Relaxed structures: ScZr5Rh6

Films of ScZr5Rh6 with (010) faces were cut to different thicknesses. Each has the bulk's composition, and bare surfaces. Indices refer to the conventional cell of the ordered crystal (Cmmm). On the cubic axes of the simpler crystal in which Sc and Zr aren't told apart, (010) is of the type {110}. The in-plane lattice was held at the bulk's, and all atoms relaxed.

ScZr5Rh6 (Cmmm), relaxed in PBEsol:
{"group": "Cmmm", "cell": {"a": 4.596, "b": 13.794, "c": 6.467}, "sites": [["Rh", "4l", 0, 0.5, 0.2496], ["Rh", "8n", 0, 0.1671, 0.2491], ["Sc", "2a", 0, 0, 0], ["Zr", "2d", 0, 0, 0.5], ["Zr", "4i", 0, 0.3349, 0], ["Zr", "4j", 0, 0.3337, 0.5]]}

The (010) surface of ScZr5Rh6 (Cmmm), 6.9 Å film, relaxed in r2SCAN:
12
Lattice="6.5093 0 0 0 4.6367 0 0 0 17.6047" pbc="T T F"
Zr 3.255 0 6.412
Zr 0 0 6.482
Rh 1.634 2.318 6.7
Rh 4.875 2.318 6.7
Rh 1.647 0 8.802
Rh 4.863 0 8.802
Sc 0 2.318 8.802
Zr 3.255 2.318 8.802
Rh 1.634 2.318 10.905
Rh 4.875 2.318 10.905
Zr 0 0 11.123
Zr 3.255 0 11.193

The (010) surface of ScZr5Rh6 (Cmmm), 6.9 Å film, relaxed in PBEsol:
12
Lattice="6.4671 0 0 0 4.5958 0 0 0 17.6047" pbc="T T F"
Zr 3.234 0 6.435
Zr 0 0 6.503
Rh 1.622 2.298 6.714
Rh 4.845 2.298 6.714
Rh 1.636 0 8.802
Rh 4.832 0 8.802
Sc 0 2.298 8.802
Zr 3.234 2.298 8.802
Rh 1.622 2.298 10.891
Rh 4.845 2.298 10.891
Zr 0 0 11.102
Zr 3.234 0 11.17

The (010) surface of ScZr5Rh6 (Cmmm), 13.8 Å film, relaxed in r2SCAN:
24
Lattice="6.5093 0 0 0 4.6367 0 0 0 24.5018" pbc="T T F"
Zr 3.255 0 6.399
Zr 0 0 6.46
Rh 1.632 2.318 6.693
Rh 4.878 2.318 6.693
Rh 1.639 0 8.735
Rh 4.87 0 8.735
Sc 0 2.318 8.782
Zr 3.255 2.318 8.772
Zr 0 0 11.067
Zr 3.255 0 11.089
Rh 1.623 2.318 11.124
Rh 4.886 2.318 11.124
Rh 1.623 0 13.378
Rh 4.886 0 13.378
Zr 0 2.318 13.435
Zr 3.255 2.318 13.412
Sc 0 0 15.719
Zr 3.255 0 15.73
Rh 1.639 2.318 15.767
Rh 4.87 2.318 15.767
Rh 1.632 0 17.808
Rh 4.878 0 17.808
Zr 0 2.318 18.042
Zr 3.255 2.318 18.103

The (010) surface of ScZr5Rh6 (Cmmm), 13.8 Å film, relaxed in PBEsol:
24
Lattice="6.4671 0 0 0 4.5958 0 0 0 24.5018" pbc="T T F"
Zr 0 0 6.512
Zr 3.234 0 6.46
Rh 1.621 2.298 6.733
Rh 4.846 2.298 6.733
Rh 1.626 0 8.754
Rh 4.841 0 8.754
Sc 0 2.298 8.815
Zr 3.234 2.298 8.815
Zr 0 0 11.08
Zr 3.234 0 11.105
Rh 1.608 2.298 11.124
Rh 4.859 2.298 11.124
Rh 1.608 0 13.378
Rh 4.859 0 13.378
Zr 0 2.298 13.422
Zr 3.234 2.298 13.397
Sc 0 0 15.686
Zr 3.234 0 15.687
Rh 1.626 2.298 15.748
Rh 4.841 2.298 15.748
Rh 1.621 0 17.768
Rh 4.846 0 17.768
Zr 0 2.298 17.99
Zr 3.234 2.298 18.042

The (010) surface of ScZr5Rh6 (Cmmm), 20.7 Å film, relaxed in r2SCAN:
36
Lattice="6.5093 0 0 0 4.6367 0 0 0 31.3988" pbc="T T F"
Zr 0 0 6.439
Zr 3.255 0 6.377
Rh 1.632 2.318 6.67
Rh 4.878 2.318 6.67
Rh 1.643 0 8.706
Rh 4.867 0 8.706
Zr 3.255 2.318 8.747
Sc 0 2.318 8.759
Zr 0 0 11.044
Zr 3.255 0 11.074
Rh 1.626 2.318 11.092
Rh 4.883 2.318 11.092
Rh 1.621 0 13.386
Rh 4.888 0 13.386
Zr 0 2.318 13.404
Zr 3.255 2.318 13.394
Sc 0 0 15.699
Zr 3.255 0 15.699
Rh 1.626 2.318 15.699
Rh 4.884 2.318 15.699
Rh 1.621 0 18.012
Rh 4.888 0 18.012
Zr 0 2.318 17.995
Zr 3.255 2.318 18.005
Zr 3.255 0 20.325
Rh 1.626 2.318 20.307
Rh 4.883 2.318 20.307
Zr 0 0 20.355
Sc 0 2.318 22.64
Rh 1.643 0 22.693
Rh 4.867 0 22.693
Zr 3.255 2.318 22.652
Rh 1.632 2.318 24.729
Rh 4.878 2.318 24.729
Zr 0 0 24.96
Zr 3.255 0 25.022

The (010) surface of ScZr5Rh6 (Cmmm), 20.7 Å film, relaxed in PBEsol:
36
Lattice="6.4671 0 0 0 4.5958 0 0 0 31.3988" pbc="T T F"
Zr 0 0 6.518
Zr 3.234 0 6.467
Rh 1.62 2.298 6.74
Rh 4.847 2.298 6.74
Rh 1.627 0 8.756
Rh 4.84 0 8.756
Sc 0 2.298 8.821
Zr 3.234 2.298 8.82
Zr 0 0 11.085
Zr 3.234 0 11.119
Rh 1.611 2.298 11.12
Rh 4.856 2.298 11.12
Rh 1.607 0 13.417
Rh 4.86 0 13.417
Zr 0 2.298 13.417
Zr 3.234 2.298 13.409
Sc 0 0 15.699
Zr 3.234 0 15.699
Rh 1.61 2.298 15.699
Rh 4.857 2.298 15.699
Rh 1.607 0 17.982
Rh 4.86 0 17.982
Zr 0 2.298 17.982
Zr 3.234 2.298 17.99
Zr 0 0 20.314
Zr 3.234 0 20.28
Rh 1.611 2.298 20.279
Rh 4.856 2.298 20.279
Rh 1.627 0 22.643
Rh 4.84 0 22.643
Sc 0 2.298 22.578
Zr 3.234 2.298 22.579
Rh 1.62 2.298 24.659
Rh 4.847 2.298 24.659
Zr 0 0 24.881
Zr 3.234 0 24.931
